Relaxed structures: PbF2

In PbF2, one Pb atom in 8 was replaced by Au or Bi. All runs used one cell of 24 atoms, in which the atoms and the lattice relaxed.

PbF2 (Pnma), relaxed in PBE (GPAW):
{"group": "Pnma", "cell": {"a": 6.573, "b": 3.942, "c": 7.83}, "sites": [["F", "4c", 0.0175, 0.75, 0.3542], ["F", "4c", 0.1416, 0.75, 0.9298], ["Pb", "4c", 0.2423, 0.75, 0.5959]]}

PbF2 (Pnma), relaxed in r2SCAN (VASP):
{"group": "Pnma", "cell": {"a": 6.341, "b": 3.838, "c": 7.598}, "sites": [["F", "4c", 0.0273, 0.75, 0.3454], ["F", "4c", 0.1404, 0.75, 0.9355], ["Pb", "4c", 0.2453, 0.75, 0.6071]]}

Au substituting for Pb in PbF2 (Pnma), 1 in 8, spin-polarized, relaxed in PBE (GPAW):
24
Lattice="-6.6552 3.8723 -0.0562 6.6552 3.8723 0.0562 -0.067 -3.8723 -7.8719" pbc="T T T"
F 0.815 -0.722 -7.533
F 0.815 2.658 -7.533
Pb -1.727 -0.953 -7.061
Pb -1.727 2.889 -7.061
F -3.738 0.968 -6.663
F 3.607 0.968 -6.304
F -0.038 4.84 -5.246
F -0.271 0.968 -5.141
Pb 1.654 -0.972 -4.688
Pb 1.654 2.908 -4.688
F -2.429 2.824 -4.502
F 4.227 2.984 -4.446
F -4.359 0.968 -3.528
F 2.392 0.968 -3.251
Pb -1.507 4.84 -3.267
Pb -1.64 0.968 -3.19
F 0.07 -0.946 -2.913
F 0.07 2.882 -2.913
F -3.358 2.617 -1.075
F 3.297 3.192 -1.019
Pb 1.718 0.968 -0.756
F -1.517 4.84 -0.763
F -0.794 0.968 -0.454
Au 1.981 4.84 -0.468

Au substituting for Pb in PbF2 (Pnma), 1 in 8, spin-polarized, relaxed in r2SCAN (VASP):
24
Lattice="-6.3086 3.7736 0.0354 6.3086 3.7736 -0.0354 0.0428 -3.7736 -7.6353" pbc="T T T"
F 0.875 -0.711 -7.339
F 0.875 2.598 -7.339
Pb -1.531 -0.914 -6.725
Pb -1.531 2.801 -6.725
F -3.436 0.943 -6.323
F 3.215 0.943 -6.036
F -0.087 4.717 -5.2
F -0.301 0.943 -5.131
Pb 1.676 -0.893 -4.675
Pb 1.676 2.779 -4.675
F -2.209 2.815 -4.261
F 4.099 2.846 -4.296
F -4.131 0.943 -3.383
F 2.483 0.943 -3.225
Pb -1.278 4.717 -3.064
Pb -1.592 0.943 -2.913
F 0.246 -0.739 -2.709
F 0.246 2.626 -2.709
F 3.148 3.096 -1.179
F -3.161 2.564 -1.143
Pb 1.596 0.943 -0.915
F -1.387 4.717 -0.609
Au 1.847 4.717 -0.612
F -0.826 0.943 -0.439

Au substituting for Pb in PbF2 (Pnma), 1 in 8, spin-polarized, relaxed in LDA (SIESTA):
24
Lattice="-6.1261 3.7561 0.1017 6.1261 3.7561 -0.1017 0.1227 -3.7561 -7.5891" pbc="T T T"
F 0.947 -0.698 -7.29
F 0.947 2.576 -7.29
Pb -1.435 -0.919 -6.645
Pb -1.435 2.797 -6.645
F -3.267 0.939 -6.107
F 3.088 0.939 -6.019
F -0.058 4.695 -5.276
F -0.201 0.939 -5.174
Pb 1.674 -0.864 -4.707
Pb 1.674 2.742 -4.707
F 4.094 2.801 -4.317
F -2.032 2.834 -4.216
F -4.131 0.939 -3.237
F 2.556 0.939 -3.234
Pb -1.036 4.695 -2.989
Pb -1.591 0.939 -2.809
F 0.316 -0.646 -2.609
F 0.316 2.524 -2.609
F 3.061 3.106 -1.288
F -3.065 2.528 -1.187
Pb 1.616 0.939 -0.99
Au 1.762 4.695 -0.675
F -1.51 4.695 -0.614
F -0.819 0.939 -0.437

Bi substituting for Pb in PbF2 (Pnma), 1 in 8, spin-polarized, relaxed in PBE (GPAW):
24
Lattice="-6.5786 3.9543 0.0846 6.5786 3.9543 -0.0846 0.1 -3.9543 -7.8258" pbc="T T T"
F 1.075 -0.897 -7.407
F 1.075 2.875 -7.407
Pb -1.534 -0.952 -6.983
Pb -1.534 2.929 -6.983
F 3.113 0.989 -6.752
F -3.283 0.989 -6.689
F -0.108 0.989 -5.098
F -0.076 4.943 -5.126
Pb 1.65 -0.976 -4.662
Pb 1.65 2.953 -4.662
F 4.249 2.975 -4.518
F -2.329 2.956 -4.433
F 2.427 0.989 -3.382
F -4.252 0.989 -3.21
Pb -1.499 4.943 -3.183
Pb -1.538 0.989 -3.111
F 0.207 -0.959 -2.733
F 0.207 2.936 -2.733
F 3.322 3.248 -1.172
F -3.256 2.684 -1.087
Pb 1.651 0.989 -0.818
Bi 1.773 4.943 -0.796
F -0.941 4.943 -0.525
F -0.85 0.989 -0.443

Bi substituting for Pb in PbF2 (Pnma), 1 in 8, spin-polarized, relaxed in r2SCAN (VASP) (doubtful):
24
Lattice="-6.297 3.8736 0.1153 6.297 3.8736 -0.1153 0.1353 -3.8736 -7.5825" pbc="T T T"
F 0.98 -0.789 -7.219
F 0.98 2.726 -7.219
Pb -1.483 -0.968 -6.729
Pb -1.483 2.905 -6.729
F -3.271 0.968 -6.244
F 2.911 0.968 -6.015
F -0.092 4.842 -5.063
F -0.08 0.968 -5.023
Pb 1.729 -0.891 -4.696
Pb 1.729 2.827 -4.696
F 4.169 2.906 -4.339
F -2.128 2.904 -4.224
F 2.425 0.968 -3.299
F -3.955 0.968 -3.122
Pb -1.409 0.968 -2.975
Pb -1.296 4.842 -2.996
F 0.314 -0.791 -2.64
F 0.314 2.728 -2.64
F 3.182 2.876 -1.255
F -3.115 2.934 -1.14
Bi 1.694 4.842 -0.953
Pb 1.626 0.968 -0.915
F -0.922 0.968 -0.454
F -1.198 4.842 -0.406
